Relaxed structures: CdZn3Se3Te

In CdZn3Se3Te, one Cd atom in 4 was replaced by Ga, Ag or In. All runs used one cell of 32 atoms, in which the atoms and the lattice relaxed.

CdZn3Se3Te (R3m), relaxed in r2SCAN+D3(BJ):
{"group": "R3m", "cell": {"a": 8.304, "c": 10.118}, "sites": [["Cd", "3a", 0, 0, 0.0113], ["Se", "9b", 0.1748, 0.3495, 0.0857], ["Te", "3a", 0, 0, 0.7405], ["Zn", "9b", 0.0112, 0.5056, 0.997]]}

Ga substituting for Cd in CdZn3Se3Te (R3m), 1 in 4, relaxed in r2SCAN:
{"group": "R3m", "cell": {"a": 16.737, "c": 10.107}, "sites": [["Cd", "9b", 0.0015, 0.5007, 0.0125], ["Ga", "3a", 0, 0, 0.0235], ["Se", "9b", 0.0786, 0.1571, 0.4207], ["Se", "9b", 0.1717, 0.0858, 0.0807], ["Se", "18c", 0.0079, 0.2541, 0.7504], ["Te", "3a", 0, 0, 0.757], ["Te", "9b", 0.1668, 0.3337, 0.0725], ["Zn", "9b", 0.0857, 0.1713, 0.6669], ["Zn", "9b", 0.1603, 0.0802, 0.3293], ["Zn", "18c", 0.0857, 0.4135, 0.6616]]}

Ga substituting for Cd in CdZn3Se3Te (R3m), 1 in 4, relaxed in PBEsol:
{"group": "R3m", "cell": {"a": 16.612, "c": 10.058}, "sites": [["Cd", "9b", 0.1672, 0.3344, 0.3212], ["Ga", "3a", 0, 0, 0.9803], ["Se", "9b", 0.0849, 0.1697, 0.9188], ["Se", "9b", 0.1577, 0.0788, 0.5789], ["Se", "18c", 0.0869, 0.4123, 0.9159], ["Te", "3a", 0, 0, 0.2451], ["Te", "9b", 0.0007, 0.5003, 0.2607], ["Zn", "9b", 0.0799, 0.1597, 0.6702], ["Zn", "9b", 0.1722, 0.0861, 0.3333], ["Zn", "18c", 0.0054, 0.2527, 0.005]]}

Ga substituting for Cd in CdZn3Se3Te (R3m), 1 in 4, relaxed in r2SCAN+D3(BJ):
{"group": "R3m", "cell": {"a": 16.649, "c": 10.038}, "sites": [["Cd", "9b", 0.0017, 0.5009, 0.0134], ["Ga", "3a", 0, 0, 0.0257], ["Se", "9b", 0.0784, 0.1568, 0.4206], ["Se", "9b", 0.1722, 0.0861, 0.0803], ["Se", "18c", 0.008, 0.2541, 0.7499], ["Te", "3a", 0, 0, 0.7584], ["Te", "9b", 0.1668, 0.3336, 0.0727], ["Zn", "9b", 0.0854, 0.1709, 0.667], ["Zn", "9b", 0.1605, 0.0803, 0.3288], ["Zn", "18c", 0.0856, 0.4135, 0.6613]]}

Ag substituting for Cd in CdZn3Se3Te (R3m), 1 in 4, relaxed in r2SCAN:
{"group": "R3m", "cell": {"a": 16.697, "c": 10.103}, "sites": [["Ag", "3a", 0, 0, 0.9819], ["Cd", "9b", 0.167, 0.3339, 0.322], ["Se", "9b", 0.087, 0.1739, 0.9172], ["Se", "9b", 0.1578, 0.0789, 0.581], ["Se", "18c", 0.0874, 0.4131, 0.9147], ["Te", "3a", 0, 0, 0.2509], ["Te", "9b", 0.1668, 0.3336, 0.5943], ["Zn", "9b", 0.0804, 0.1609, 0.6732], ["Zn", "9b", 0.1706, 0.0853, 0.3343], ["Zn", "18c", 0.0067, 0.2527, 0.0022]]}

Ag substituting for Cd in CdZn3Se3Te (R3m), 1 in 4, relaxed in PBEsol:
{"group": "R3m", "cell": {"a": 16.559, "c": 10.049}, "sites": [["Ag", "3a", 0, 0, 0.0167], ["Cd", "9b", 0.0004, 0.5002, 0.0105], ["Se", "9b", 0.0791, 0.1581, 0.4189], ["Se", "9b", 0.1725, 0.0862, 0.0831], ["Se", "18c", 0.0075, 0.2534, 0.7524], ["Te", "3a", 0, 0, 0.7498], ["Te", "9b", 0.0003, 0.5002, 0.739], ["Zn", "9b", 0.0851, 0.1703, 0.6652], ["Zn", "9b", 0.1608, 0.0804, 0.3269], ["Zn", "18c", 0.0877, 0.414, 0.6647]]}

Ag substituting for Cd in CdZn3Se3Te (R3m), 1 in 4, relaxed in r2SCAN+D3(BJ):
{"group": "R3m", "cell": {"a": 16.604, "c": 10.042}, "sites": [["Ag", "3a", 0, 0, 0.0193], ["Cd", "9b", 0.0007, 0.5003, 0.0119], ["Se", "9b", 0.0788, 0.1576, 0.419], ["Se", "9b", 0.174, 0.087, 0.0826], ["Se", "18c", 0.0078, 0.2536, 0.7518], ["Te", "3a", 0, 0, 0.7498], ["Te", "9b", 0.0002, 0.5001, 0.7392], ["Zn", "9b", 0.0852, 0.1705, 0.6656], ["Zn", "9b", 0.1609, 0.0804, 0.3267], ["Zn", "18c", 0.0873, 0.414, 0.6642]]}

In substituting for Cd in CdZn3Se3Te (R3m), 1 in 4, relaxed in r2SCAN:
{"group": "R3m", "cell": {"a": 16.817, "c": 10.133}, "sites": [["Cd", "9b", 0.002, 0.501, 0.013], ["In", "3a", 0, 0, 0.0341], ["Se", "9b", 0.0785, 0.157, 0.4193], ["Se", "9b", 0.1819, 0.091, 0.0831], ["Se", "18c", 0.007, 0.253, 0.7496], ["Te", "3a", 0, 0, 0.7516], ["Te", "9b", 0.0008, 0.5004, 0.7401], ["Zn", "9b", 0.0856, 0.1713, 0.6653], ["Zn", "9b", 0.1618, 0.0809, 0.3308], ["Zn", "18c", 0.0832, 0.4113, 0.6603]]}

In substituting for Cd in CdZn3Se3Te (R3m), 1 in 4, relaxed in PBEsol:
{"group": "R3m", "cell": {"a": 16.686, "c": 10.094}, "sites": [["Cd", "9b", 0.0014, 0.5007, 0.0124], ["In", "3a", 0, 0, 0.0259], ["Se", "9b", 0.0789, 0.1578, 0.4198], ["Se", "9b", 0.1796, 0.0898, 0.0843], ["Se", "18c", 0.0071, 0.2533, 0.7505], ["Te", "3a", 0, 0, 0.7467], ["Te", "9b", 0.0003, 0.5002, 0.7403], ["Zn", "9b", 0.0864, 0.1728, 0.6647], ["Zn", "9b", 0.161, 0.0805, 0.3316], ["Zn", "18c", 0.0836, 0.4118, 0.6608]]}

In substituting for Cd in CdZn3Se3Te (R3m), 1 in 4, relaxed in r2SCAN+D3(BJ):
{"group": "R3m", "cell": {"a": 16.726, "c": 10.059}, "sites": [["Cd", "9b", 0.1679, 0.3358, 0.3192], ["In", "3a", 0, 0, 0.9613], ["Se", "9b", 0.0914, 0.1829, 0.9174], ["Se", "9b", 0.1564, 0.0782, 0.5807], ["Se", "18c", 0.0875, 0.4137, 0.9179], ["Te", "3a", 0, 0, 0.2455], ["Te", "9b", 0.1671, 0.3342, 0.5929], ["Zn", "9b", 0.081, 0.162, 0.6699], ["Zn", "9b", 0.1705, 0.0853, 0.3345], ["Zn", "18c", 0.005, 0.2554, 0.007]]}
